Computed properties of Ba3Sr3P3ICl2 (Cm)

This crystal was modelled from BaSrPCl (R3m) by replacing 33.3% of the Cl by I in an ordered pattern.

We optimised the atoms and lattice with plane-wave r2SCAN in our DFT code, keeping the symmetry. We then ran the hybrid HSE06 (VASP) on the result. For comparison we relaxed it with PBEsol (our DFT code).

Computing times, on virtual CPUs of a shared AMD EPYC server
Method | k-points | One run
r2SCAN (our DFT code) | 4×4×4 | 2.7 min on 2 CPUs
PBEsol (our DFT code) | 4×4×4 | 2.3 min on 1 CPU
revTPSS (VASP) | 4×4×4 | not given
HSE06 (VASP) | 2×2×2 | not given
DSH (VASP) | 2×2×2 | not given
One run is the wall time to compute the 12-atom cell from scratch, at fixed geometry with those k-points, plus any analysis of its bands, orbitals and charges, which differs between methods. One run of DSH (VASP) leaves out the run for its permittivity.

Spin-orbit coupling is left out of the properties listed below, though the crystal holds I. The formation energy's elemental references include the I2 molecule and orthorhombic P.

data_Ba3Sr3P3ICl2
_symmetry_space_group_name_H-M 'Cm'
_symmetry_Int_Tables_number 8
_cell_length_a 7.932
_cell_length_b 13.737
_cell_length_c 8.069
_cell_angle_alpha 90
_cell_angle_beta 109.09
_cell_angle_gamma 90
loop_
_atom_site_label
_atom_site_fract_x
_atom_site_fract_y
_atom_site_fract_z
P1 0.0772 0.3351 0.2315
P2 0.0771 0 0.2317
I1 0.5677 0 0.7035
Cl1 0.068 0.1677 0.7036
Sr1 0.3054 0.1717 0.4316
Sr2 0.8186 0 0.4292
Ba1 0.3401 0.3292 0.0071
Ba2 0.3287 0 0.0093

At 0 K, r2SCAN finds no imaginary vibration at the zone centre. Its r2SCAN energy of mixing from BaSrPCl and BaSrPI in the R3m structure is +16 meV/atom.

Band gap (eV): r2SCAN gives 1.68, HSE06 gives 2.13, PBEsol gives 1.25
Formation energy (eV/atom): r2SCAN gives −1.871, PBEsol gives −1.638
Volume per atom (Å³): r2SCAN gives 34.62, PBEsol gives 33.09
Mean static permittivity: r2SCAN gives 13.9

In r2SCAN the gap is nearly direct in this ordered cell; the valence edge is mainly P p; the conduction edge is mainly Ba d and Sr d. The hybrid DSH in the program VASP disagrees on the band gap, giving 2.69 eV.